Computed properties of AgTlSSe (I212121)

AgTlSSe was built from AgInSSe (I212121) by replacing In by Tl.

Method
r2SCAN: meta-GGA DFT (our DFT code), gave the structure
HSE06: hybrid DFT (our DFT code), at the r2SCAN geometry

Computing times, on virtual CPUs of a shared AMD EPYC server
Method | k-points | One run
r2SCAN (our DFT code) | 6×6×6 | 2.1 min on 1 CPU
mBJ (VASP) | 6×6×6 | not given
HSE06 (our DFT code) | 4×4×4 | 2.4 min on 2 CPUs
CAM-B3LYP (our DFT code) | 4×4×4 | 3.4 min on 2 CPUs
One run is the wall time to compute the 8-atom cell from scratch, at fixed geometry with those k-points, plus any analysis of its bands, orbitals and charges, which differs between methods.

Spin-orbit coupling is left out of the properties listed below, though the crystal holds Tl. The formation energy's elemental references include the S8 molecule. For the thermal conductivity, force constants were fitted to randomly displaced supercells, with k-meshes of their own, for the phonons' Boltzmann equation with three-phonon, four-phonon and isotope scattering. The crystal is perfect, ordered and at its 0 K volume, and conduction and scattering by electrons are left out. With r2SCAN or PBEsol, half of about 90 measured crystals came within a fifth and nine in ten within a factor of 2, not counting the softest and most anharmonic, for which no value is given. Heat that tunnels between modes is added, by Wigner's formula. Where a gap was too narrow for Born charges, long-range dipole forces are left out, which in tests changed a value by up to about 10%. A random alloy can conduct several times less than an ordered one, and tens of times less if its masses differ widely. A learned potential lacks long-range dipole forces, and is typically 10 to 25% from DFT.

Properties
Band gap (eV): r2SCAN gives 0.00, HSE06 gives 0.20
Formation energy (eV/atom): r2SCAN gives −0.247
Volume per atom (Å³): r2SCAN gives 27.37
Mean lattice thermal conductivity at 300 K (W/(m K)): r2SCAN gives 0.970

It has no band gap in r2SCAN. With a new fit of force constants to other supercells, with denser k-meshes, and a denser mesh of phonons, r2SCAN gives a mean lattice thermal conductivity at 300 K of 1.101 W/(m K). CAM-B3LYP typically makes a semiconductor's gap 2.5 eV too wide. The hybrid CAM-B3LYP in our DFT code disagrees on the band gap, giving 2.44 eV. The machine-learned potential PET-OMat-S disagrees on the mean lattice thermal conductivity at 300 K, giving 1.831 W/(m K).

Stability
At 0 K, r2SCAN finds no imaginary vibration at the zone centre.

Structure
The crystal is orthorhombic (I212121). Its primitive cell in JSON:
{"lattice_angstrom": [[-2.979, 3.0602, 6.0043], [2.979, -3.0602, 6.0043], [2.979, 3.0602, -6.0043]], "species": ["S", "S", "Se", "Se", "Ag", "Ag", "Tl", "Tl"], "fractional": [[0.4943, 0.25, 0.7443], [0.0057, 0.75, 0.7557], [0.75, 0.0192, 0.2692], [0.25, 0.4808, 0.2308], [0.858, 0.108, 0.75], [0.642, 0.392, 0.25], [0.3755, 0.6255, 0.75], [0.1245, 0.8745, 0.25]]}